Relaxed structures: Zn2SnGeO6

In Zn2SnGeO6, a fraction x of the Ge atoms was replaced by Si. Every composition used one cell of 20 atoms with 2 of these sites, and the atoms and the lattice relaxed.

Zn2SnSiO6 (R3), relaxed in PBE:
{"group": "R3", "cell": {"a": 5.123, "c": 13.425}, "sites": [["O", "9b", 0.0219, 0.7284, 0.5873], ["O", "9b", 0.0532, 0.3495, 0.0977], ["Si", "3a", 0, 0, 0.5021], ["Sn", "3a", 0, 0, 0.9983], ["Zn", "3a", 0, 0, 0.2206], ["Zn", "3a", 0, 0, 0.7268]]}
